Relaxed structures from a DFT study of Y on Pb's site in Pb2ZrTiO6 (R3m)

They can include metastable forms and reference structures, such as a clean host or a free molecule. Learned potentials proposed many of the starting structures, and made any amorphous part.

A periodic cell (36 O, 11 Pb, 6 Ti, 1 Y and 6 Zr atoms, charge +1), relaxed in HSE06:
60
Lattice="5.7339 -6.621 -4.7477 -2.867 8.2762 -4.7477 5.7339 6.621 4.7477" pbc="T T T"
O 4.148 2.526 -7.637
Ti 2.871 1.649 -6.243
O 1.482 5.92 -5.358
O 5.627 -1.688 -5.286
O 4.297 0.917 -5.31
O 2.738 3.292 -5.31
O 4.378 5.676 -5.265
O 7.21 5.858 -5.331
Pb 2.911 -1.577 -4.785
Pb 5.679 3.295 -4.78
Zr 5.79 -0.025 -3.882
Zr 8.567 4.949 -3.859
Zr 2.842 4.976 -3.857
O 3.046 -3.16 -2.904
O 4.033 -0.536 -2.92
O 5.606 1.72 -2.868
O 0.28 1.765 -2.914
O 6.943 4.13 -2.901
O 1.194 4.287 -2.899
O 8.672 6.69 -2.87
O 7.166 8.948 -2.869
O 1.465 8.958 -2.869
O 4.213 9.129 -2.872
O 7.153 -0.969 -2.792
O 4.094 3.787 -2.835
O 2.963 6.703 -2.844
Pb 5.755 -3.336 -2.4
Pb 8.712 1.677 -2.422
Pb 0.017 6.611 -2.444
Pb 5.73 6.784 -2.448
Y 3.208 1.604 -2.328
Ti 2.846 -1.646 -1.494
Ti 8.59 -1.64 -1.464
Ti 0.093 3.293 -1.508
Ti 5.779 3.327 -1.484
Ti 2.858 8.302 -1.474
O 1.594 2.58 -0.686
O 2.784 0.063 -0.639
O 4.359 2.343 -0.569
O 10.151 2.338 -0.608
O 7.202 2.542 -0.59
O 5.58 4.923 -0.562
O 7.227 7.342 -0.569
O 2.774 9.94 -0.587
O 8.532 -0.035 -0.524
O 1.461 7.417 -0.533
O 4.332 7.557 -0.549
O 4.368 12.373 -0.541
Pb 5.777 0.012 0.003
Pb 2.947 4.958 -0.021
Pb 5.714 9.944 -0.028
Zr 2.875 1.649 0.89
Zr 8.621 1.7 0.876
Zr 5.765 6.634 0.88
O 2.975 3.418 1.851
O 7.164 5.62 1.878
O 4.167 5.878 1.89
O 4.26 10.538 1.864
Pb 5.696 3.366 2.32
Pb 5.72 6.604 4.718

A periodic cell (36 O, 11 Pb, 6 Ti, 1 Y and 6 Zr atoms, net moment 1 μB), relaxed in HSE06:
60
Lattice="5.7339 -6.621 -4.7477 -2.867 8.2762 -4.7477 5.7339 6.621 4.7477" pbc="T T T"
O 4.126 2.561 -7.632
Ti 2.883 1.657 -6.25
O 5.61 -1.691 -5.275
O 4.357 0.97 -5.314
O 2.694 3.304 -5.337
O 4.413 5.648 -5.254
O 7.249 5.883 -5.338
O 1.495 5.966 -5.337
Pb 0.031 3.311 -4.767
Pb 5.732 3.304 -4.779
Zr 5.725 -0.001 -3.867
Zr 2.853 4.99 -3.86
Zr 8.614 4.955 -3.863
O 3.116 -3.154 -2.891
O 3.987 -0.436 -2.878
O 0.51 1.729 -2.895
O 5.905 1.74 -2.897
O 4.034 3.665 -2.88
O 7.016 4.218 -2.921
O 1.213 4.316 -2.896
O 8.755 6.689 -2.868
O 1.447 8.9 -2.865
O 7.172 8.91 -2.86
O 7.133 -0.988 -2.806
O 3.043 6.669 -2.799
O 4.196 9.151 -2.841
Pb 5.766 -3.359 -2.415
Pb 8.497 1.735 -2.407
Pb 0.061 6.656 -2.446
Pb 5.764 6.745 -2.439
Y 2.871 1.635 -2.314
Ti 5.673 3.339 -1.553
Ti 2.854 -1.645 -1.484
Ti 8.597 -1.634 -1.453
Ti 0.024 3.322 -1.483
Ti 2.882 8.294 -1.472
O 2.626 0.019 -0.615
O 4.291 2.164 -0.595
O 10.207 2.332 -0.566
O 1.576 2.622 -0.634
O 5.558 4.997 -0.563
O 7.281 7.318 -0.559
O 2.741 9.921 -0.578
O 4.398 12.305 -0.57
O 8.523 -0.051 -0.513
O 7.299 2.516 -0.53
O 1.502 7.351 -0.548
O 4.368 7.611 -0.511
Pb 5.763 0.118 -0.031
Pb 2.876 5.001 -0.004
Pb 8.536 5.011 -0.044
Zr 2.884 1.663 0.89
Zr 8.605 1.705 0.885
Zr 5.72 6.618 0.875
O 3.008 3.412 1.865
O 7.137 5.557 1.854
O 4.159 5.872 1.899
O 4.302 10.484 1.871
Pb 5.696 3.384 2.31
Pb 5.71 6.625 4.721

A periodic cell (36 O, 11 Pb, 6 Ti, 1 Y and 6 Zr atoms, net moment 1 μB), relaxed in DD-RSH-CAM:
60
Lattice="5.7339 -6.621 -4.7477 -2.867 8.2762 -4.7477 5.7339 6.621 4.7477" pbc="T T T"
O 4.142 2.511 -7.638
Pb 2.891 4.902 -7.113
Ti 2.892 1.652 -6.262
O 2.746 3.304 -5.355
O 7.217 5.836 -5.353
O 1.462 5.919 -5.351
O 5.672 -1.681 -5.293
O 4.341 0.928 -5.325
O 4.376 5.69 -5.28
Pb 0.042 3.304 -4.726
Pb 5.735 3.299 -4.741
Zr 5.73 0.001 -3.861
Zr 2.856 4.994 -3.854
Zr 8.619 4.953 -3.863
O 3.045 -3.147 -2.903
O 4.019 -0.483 -2.886
O 0.449 1.744 -2.909
O 5.85 1.735 -2.898
O 4.072 3.713 -2.89
O 7.045 4.161 -2.938
O 1.249 4.254 -2.897
O 8.68 6.696 -2.879
O 1.477 8.944 -2.872
O 7.206 8.955 -2.871
O 4.219 9.097 -2.859
O 7.187 -0.937 -2.83
O 2.971 6.686 -2.818
Pb 8.49 1.732 -2.362
Pb 0.084 6.657 -2.397
Pb 5.785 6.745 -2.395
Y 2.861 1.635 -2.292
Ti 2.848 -1.64 -1.492
Ti 8.592 -1.638 -1.457
Ti 0.023 3.319 -1.486
Ti 5.675 3.331 -1.541
Ti 2.889 8.299 -1.476
O 2.677 0.023 -0.628
O 4.244 2.197 -0.601
O 10.175 2.367 -0.587
O 1.547 2.566 -0.644
O 5.635 5.019 -0.572
O 1.478 7.401 -0.566
O 7.256 7.367 -0.578
O 2.785 9.929 -0.601
O 4.352 12.356 -0.599
O 8.571 -0.053 -0.534
O 7.29 2.457 -0.534
O 4.351 7.574 -0.527
Pb 11.445 0.009 -0.002
Pb 5.755 0.116 0.007
Pb 2.863 4.988 0.039
Pb 8.532 5.023 -0.011
Zr 2.881 1.657 0.896
Zr 8.607 1.702 0.895
Zr 5.718 6.615 0.875
O 7.183 5.641 1.845
O 2.937 3.405 1.857
O 4.192 5.802 1.888
O 4.333 10.534 1.865
Pb 5.688 3.396 2.357

A periodic cell (36 O, 12 Pb, 6 Ti and 6 Zr atoms), relaxed in DD-RSH-CAM:
60
Lattice="5.7339 -6.621 -4.7477 -2.867 8.2762 -4.7477 5.7339 6.621 4.7477" pbc="T T T"
O 4.202 2.441 -7.63
Ti 2.871 1.66 -6.239
O 5.707 -1.661 -5.338
O 4.275 0.835 -5.33
O 2.857 3.308 -5.341
O 1.432 5.808 -5.334
O 4.317 5.793 -5.325
O 7.17 5.804 -5.338
Pb 2.905 -1.612 -4.729
Pb 5.704 3.31 -4.721
Pb 2.864 8.287 -4.726
Pb 8.581 8.288 -4.73
Zr 5.768 -0.003 -3.859
Zr 2.857 4.965 -3.857
Zr 8.581 4.98 -3.857
O 4.213 -0.854 -2.896
O 7.251 -0.9 -2.865
O 5.708 1.747 -2.886
O 1.322 4.106 -2.879
O 4.355 4.063 -2.882
O 7.067 4.084 -2.878
O 2.857 6.716 -2.886
O 8.598 6.726 -2.885
O 1.514 9.048 -2.884
O 4.232 9.032 -2.888
O 7.224 9.036 -2.89
Pb 5.734 -3.302 -2.381
Pb 2.944 1.657 -2.392
Pb 8.66 1.706 -2.394
Pb -0.003 6.609 -2.385
Pb 5.714 6.738 -2.396
Ti 2.866 -1.66 -1.484
Ti 8.585 -1.633 -1.491
Ti 0.026 3.309 -1.486
Ti 5.754 3.337 -1.483
Ti 2.851 8.294 -1.489
O 2.871 0 -0.589
O 8.601 -0.012 -0.584
O 1.422 2.495 -0.579
O 4.303 2.483 -0.588
O 7.16 2.492 -0.579
O 10.046 2.474 -0.585
O 5.69 4.956 -0.571
O 7.171 7.445 -0.583
O 1.435 7.45 -0.587
O 4.286 7.473 -0.584
O 2.859 9.928 -0.587
O 4.315 12.415 -0.581
Pb 2.937 4.944 0.012
Pb 5.7 9.955 0.029
Zr 2.865 1.65 0.884
Zr 8.59 1.683 0.882
Zr 5.749 6.633 0.882
O 2.899 3.405 1.851
O 8.625 3.415 1.871
O 4.225 5.746 1.856
O 7.246 5.738 1.865
O 5.705 8.379 1.862
O 4.345 10.688 1.862
Pb 5.688 3.36 2.357

A periodic cell (36 O, 11 Pb, 6 Ti, 1 Y and 6 Zr atoms, charge +1), relaxed in HSE06:
60
Lattice="5.7339 -6.621 -4.7477 -2.867 8.2762 -4.7477 5.7339 6.621 4.7477" pbc="T T T"
O 4.177 2.469 -7.64
Pb 2.88 4.919 -7.131
Ti 2.87 1.651 -6.243
O 1.454 5.855 -5.352
O 5.695 -1.675 -5.304
O 4.256 0.87 -5.292
O 2.809 3.313 -5.336
O 4.348 5.726 -5.268
O 7.182 5.809 -5.341
Pb 2.918 -1.558 -4.764
Pb 5.657 3.287 -4.768
Pb 2.907 8.259 -4.733
Zr 5.824 -0.043 -3.887
Zr 2.839 4.954 -3.852
Zr 8.545 4.967 -3.855
O 4.119 -0.62 -2.901
O 5.569 1.695 -2.865
O 6.968 4.078 -2.908
O 1.226 4.182 -2.913
O 8.583 6.711 -2.867
O 1.511 9.02 -2.872
O 7.194 9.021 -2.872
O 4.247 9.054 -2.88
O 7.224 -0.929 -2.814
O 4.146 3.819 -2.845
O 2.876 6.691 -2.849
Pb 8.77 1.698 -2.422
Pb 0.014 6.574 -2.432
Pb 5.721 6.833 -2.445
Y 3.311 1.533 -2.329
Ti 2.849 -1.656 -1.485
Ti 8.583 -1.637 -1.468
Ti 0.097 3.276 -1.509
Ti 5.795 3.339 -1.48
Ti 2.85 8.301 -1.478
O 1.563 2.495 -0.716
O 2.887 0.054 -0.625
O 4.345 2.394 -0.568
O 10.114 2.412 -0.575
O 7.192 2.511 -0.591
O 5.648 4.932 -0.562
O 7.174 7.431 -0.563
O 4.294 7.498 -0.569
O 2.846 9.947 -0.591
O 8.602 -0.023 -0.543
O 1.425 7.469 -0.548
O 4.326 12.437 -0.548
Pb 11.435 -0.004 -0.021
Pb 2.969 4.93 -0.015
Pb 5.658 9.956 -0.021
Zr 2.875 1.632 0.887
Zr 8.611 1.717 0.872
Zr 5.754 6.638 0.876
O 2.917 3.398 1.848
O 5.734 8.399 1.843
O 8.692 3.475 1.851
O 4.217 5.774 1.879
O 7.25 5.791 1.881
O 4.276 10.658 1.879
Pb 5.656 3.362 2.336

A periodic cell (36 O, 11 Pb, 6 Ti, 1 Y and 6 Zr atoms, charge +1), relaxed in r2SCAN:
60
Lattice="5.7339 -6.621 -4.7477 -2.867 8.2762 -4.7477 5.7339 6.621 4.7477" pbc="T T T"
O 4.143 2.532 -7.62
Ti 2.871 1.647 -6.258
O 5.613 -1.685 -5.276
O 4.304 0.916 -5.29
O 2.728 3.297 -5.296
O 1.495 5.928 -5.346
O 7.223 5.863 -5.32
O 4.387 5.665 -5.248
Pb 2.91 -1.572 -4.82
Pb 5.673 3.292 -4.818
Zr 5.785 -0.029 -3.888
Zr 8.573 4.947 -3.867
Zr 2.845 4.976 -3.868
O 3.06 -3.155 -2.892
O 4.028 -0.54 -2.904
O 5.606 1.723 -2.855
O 0.284 1.769 -2.903
O 6.939 4.134 -2.894
O 1.19 4.298 -2.887
O 8.682 6.693 -2.855
O 7.168 8.945 -2.851
O 1.468 8.956 -2.856
O 4.21 9.131 -2.854
O 7.15 -0.971 -2.773
O 4.094 3.789 -2.809
O 2.971 6.707 -2.83
Pb 0.015 6.613 -2.468
Pb 5.727 6.781 -2.473
Pb 5.755 -3.343 -2.417
Y 3.201 1.601 -2.352
Pb 8.708 1.673 -2.447
Ti 2.845 -1.647 -1.509
Ti 8.591 -1.642 -1.483
Ti 0.09 3.29 -1.529
Ti 5.773 3.327 -1.504
Ti 2.86 8.3 -1.494
O 1.608 2.587 -0.676
O 2.776 0.071 -0.628
O 4.36 2.334 -0.557
O 10.152 2.327 -0.592
O 7.209 2.543 -0.582
O 5.564 4.931 -0.553
O 7.228 7.333 -0.555
O 2.771 9.948 -0.578
O 8.528 -0.026 -0.51
O 1.462 7.412 -0.52
O 4.34 7.56 -0.535
O 4.371 12.363 -0.522
Pb 2.946 4.965 -0.058
Pb 5.711 9.941 -0.063
Pb 5.782 0.011 -0.032
Zr 2.871 1.648 0.886
Zr 8.62 1.698 0.869
Zr 5.76 6.631 0.873
O 2.985 3.425 1.861
O 7.16 5.616 1.895
O 4.162 5.88 1.909
O 4.26 10.529 1.885
Pb 5.695 3.361 2.298
Pb 5.719 6.603 4.68

A periodic cell (36 O, 11 Pb, 6 Ti, 1 Y and 6 Zr atoms, charge +1), relaxed in DD-RSH-CAM:
60
Lattice="5.7339 -6.621 -4.7477 -2.867 8.2762 -4.7477 5.7339 6.621 4.7477" pbc="T T T"
O 4.178 2.46 -7.645
Pb 2.869 4.92 -7.105
Ti 2.868 1.649 -6.25
O 1.437 5.846 -5.359
O 5.715 -1.675 -5.316
O 4.248 0.866 -5.306
O 2.82 3.309 -5.35
O 4.338 5.74 -5.283
O 7.172 5.803 -5.349
Pb 2.913 -1.554 -4.743
Pb 5.654 3.288 -4.747
Pb 2.908 8.259 -4.706
Pb 8.562 8.271 -4.747
Zr 5.831 -0.046 -3.886
Zr 2.833 4.951 -3.849
Zr 8.537 4.966 -3.849
O 4.127 -0.623 -2.906
O 5.565 1.695 -2.87
O 4.161 3.829 -2.859
O 6.97 4.066 -2.905
O 1.231 4.163 -2.915
O 2.862 6.691 -2.856
O 8.568 6.717 -2.877
O 1.515 9.025 -2.877
O 4.246 9.045 -2.884
O 7.197 9.029 -2.88
O 7.24 -0.922 -2.828
Pb 8.771 1.703 -2.393
Pb 0.022 6.571 -2.408
Pb 5.726 6.827 -2.417
Y 3.323 1.534 -2.316
Ti 2.842 -1.651 -1.486
Ti 8.581 -1.638 -1.472
Ti 0.101 3.273 -1.508
Ti 5.802 3.342 -1.472
Ti 2.847 8.301 -1.48
O 1.558 2.49 -0.718
O 2.903 0.049 -0.631
O 8.612 -0.024 -0.558
O 4.352 2.401 -0.578
O 10.114 2.424 -0.585
O 7.195 2.511 -0.597
O 5.662 4.933 -0.57
O 7.17 7.443 -0.571
O 1.421 7.471 -0.557
O 4.29 7.497 -0.581
O 2.847 9.943 -0.598
O 4.315 12.449 -0.564
Pb 2.971 4.922 0.01
Pb 5.651 9.96 0.001
Zr 2.87 1.628 0.89
Zr 8.605 1.718 0.878
Zr 5.754 6.639 0.881
O 2.913 3.393 1.842
O 8.682 3.48 1.848
O 5.709 8.4 1.84
O 4.226 5.758 1.873
O 7.26 5.802 1.871
O 4.285 10.674 1.864
Pb 5.654 3.36 2.358

A periodic cell (36 O, 11 Pb, 6 Ti, 1 Y and 6 Zr atoms, charge +1), relaxed in r2SCAN:
60
Lattice="5.7339 -6.621 -4.7477 -2.867 8.2762 -4.7477 5.7339 6.621 4.7477" pbc="T T T"
O 4.172 2.477 -7.623
Ti 2.869 1.65 -6.253
O 5.673 -1.67 -5.292
O 4.266 0.869 -5.265
O 2.805 3.322 -5.321
O 4.358 5.714 -5.25
O 7.196 5.811 -5.331
O 1.475 5.863 -5.342
Pb 2.928 -1.555 -4.797
Pb 5.661 3.281 -4.805
Zr 5.816 -0.041 -3.891
Zr 2.848 4.957 -3.86
Zr 8.557 4.965 -3.863
O 4.11 -0.622 -2.886
O 5.57 1.698 -2.851
O 6.963 4.086 -2.911
O 1.22 4.198 -2.907
O 1.513 9.022 -2.863
O 7.193 9.017 -2.853
O 4.246 9.054 -2.867
O 7.214 -0.932 -2.793
O 4.138 3.814 -2.819
O 2.887 6.697 -2.836
O 8.597 6.712 -2.85
Pb 0.01 6.578 -2.458
Pb 5.72 6.822 -2.467
Pb 5.743 -3.359 -2.409
Pb 8.758 1.693 -2.447
Y 3.281 1.536 -2.345
Ti 2.853 -1.655 -1.499
Ti 8.588 -1.639 -1.483
Ti 0.087 3.279 -1.525
Ti 5.78 3.332 -1.504
Ti 2.855 8.3 -1.496
O 1.58 2.497 -0.712
O 2.878 0.06 -0.612
O 4.337 2.384 -0.558
O 10.115 2.398 -0.562
O 7.194 2.505 -0.586
O 5.627 4.941 -0.553
O 4.304 7.494 -0.554
O 2.858 9.958 -0.582
O 8.601 -0.014 -0.524
O 7.177 7.421 -0.546
O 1.425 7.467 -0.538
O 4.329 12.427 -0.527
Pb 2.972 4.936 -0.054
Pb 5.661 9.954 -0.058
Pb 5.777 -0.014 -0.027
Zr 2.872 1.636 0.884
Zr 8.612 1.714 0.862
Zr 5.751 6.633 0.867
O 2.923 3.408 1.861
O 8.704 3.478 1.858
O 4.21 5.781 1.899
O 7.244 5.786 1.902
O 5.74 8.4 1.851
O 4.277 10.648 1.906
Pb 5.657 3.357 2.313
Pb 5.696 6.614 4.692

A periodic cell (36 O, 11 Pb, 6 Ti, 1 Y and 6 Zr atoms, charge +1), relaxed in DD-RSH-CAM:
60
Lattice="5.7339 -6.621 -4.7477 -2.867 8.2762 -4.7477 5.7339 6.621 4.7477" pbc="T T T"
O 4.193 2.488 -7.631
Pb 2.984 4.892 -7.125
Ti 2.892 1.646 -6.243
O 4.33 0.851 -5.352
O 5.741 -1.69 -5.3
O 2.849 3.297 -5.303
O 1.44 5.848 -5.326
O 4.328 5.766 -5.333
O 7.165 5.807 -5.324
Pb 2.837 -1.599 -4.752
Pb 5.793 3.367 -4.76
Pb 0.088 3.255 -4.735
Pb 2.898 8.266 -4.745
Pb 8.554 8.271 -4.725
Zr 5.718 0.035 -3.853
Zr 8.661 4.947 -3.854
Zr 2.898 4.954 -3.84
O 7.21 -0.877 -2.87
O 4.086 -0.576 -2.873
O 0.293 1.709 -2.921
O 5.809 1.802 -2.916
O 1.407 4.077 -2.856
O 4.428 4.091 -2.89
O 7.122 4.122 -2.889
O 2.923 6.73 -2.879
O 8.633 6.718 -2.888
O 1.513 9.041 -2.898
O 4.21 9.122 -2.868
O 7.227 9.051 -2.868
Pb 8.504 1.694 -2.376
Pb 5.795 6.561 -2.412
Pb 0.071 6.683 -2.395
Pb 2.824 11.514 -2.376
Y 2.536 1.33 -2.327
Ti 2.878 -1.72 -1.482
Ti 8.614 -1.635 -1.476
Ti -0.007 3.322 -1.487
Ti 5.658 3.254 -1.51
Ti 2.904 8.27 -1.498
O 4.249 2.393 -0.705
O 2.777 0.004 -0.585
O 1.462 2.433 -0.641
O 10.071 2.443 -0.605
O 7.145 2.477 -0.592
O 5.724 4.939 -0.562
O 1.472 7.429 -0.601
O 7.254 7.423 -0.559
O 4.33 7.505 -0.56
O 2.837 9.933 -0.603
O 4.324 12.394 -0.608
O 8.573 -0.013 -0.543
Pb 2.779 4.945 0.017
Zr 5.656 6.562 0.847
Zr 2.871 1.644 0.869
Zr 8.601 1.682 0.896
O 2.852 3.408 1.836
O 8.627 3.495 1.84
O 4.181 5.768 1.892
O 7.271 5.904 1.878
O 4.425 10.622 1.859
